Monoclinic W6AlGa2C3 from first principles

This crystal was modelled from Mo2GaC (R3m) by replacing Mo by W, then replacing 33.3% of the Ga by Al in an ordered pattern.

r2SCAN: meta-GGA DFT, gave the structure
HSE06: hybrid DFT, relaxed for itself
PBEsol: plane-wave DFT, relaxed for itself

Computing times, on virtual CPUs of a shared AMD EPYC server
Method | k-points | One run
r2SCAN | 7×7×5 | 2.1 min on 1 CPU
PBEsol | 7×7×5 | 73 s on 1 CPU
r2SCAN+SOC | 7×7×5 | 2.6 min on 2 CPUs
HSEsol | 7×7×5 | 1.8 min on 6 CPUs
HSE06 | 7×7×5 | 1.9 min on 6 CPUs
One run is the wall time to compute the 12-atom cell from scratch, at fixed geometry with those k-points, plus any analysis of its bands, orbitals and charges, which differs between methods.

The formation energy's elemental references include diamond-cubic C. HSE06 tends to make a metal's bands too wide and its moments too large, so a GGA is often nearer to measurement. The density of states is a broadened average over interpolated bands, and can be 20% or more from the value at the Fermi level itself.

data_W6AlGa2C3
_symmetry_space_group_name_H-M 'Cm'
_symmetry_Int_Tables_number 8
_cell_length_a 5.089
_cell_length_b 8.819
_cell_length_c 7.158
_cell_angle_alpha 90
_cell_angle_beta 103.73
_cell_angle_gamma 90
loop_
_atom_site_label
_atom_site_fract_x
_atom_site_fract_y
_atom_site_fract_z
C1 0.0596 0.3336 0.1796
C2 0.0605 0 0.1801
Al1 0.2268 0 0.6821
Ga1 0.2271 0.3333 0.68
W1 0.1627 0.1673 0.9915
W2 0.6644 0 0.9913
W3 0.4562 0.3332 0.3674
W4 0.4562 0 0.367

At 0 K, r2SCAN finds no imaginary vibration at the zone centre. In r2SCAN it is unstable against its elements.

Property | r2SCAN | HSE06 | PBEsol
Formation energy (eV/atom) | 0.065 | 0.087 | 0.012
Volume per atom (Å³) | 13.00 | 12.93 | 12.99
Bulk modulus (GPa) | n/a | n/a | 212
Density of states within 0.4 eV of E_F (states/eV per atom) | 0.57 | 0.48 | 0.59
Shear modulus (GPa) | n/a | n/a | 95
Debye temperature from elasticity (K) | n/a | n/a | 371

It has no band gap in r2SCAN, and the states at the Fermi level are mainly W d. It has none in HSEsol or HSE06 either. The machine-learned potential SevenNet-0 disagrees on the shear modulus, giving 49 GPa.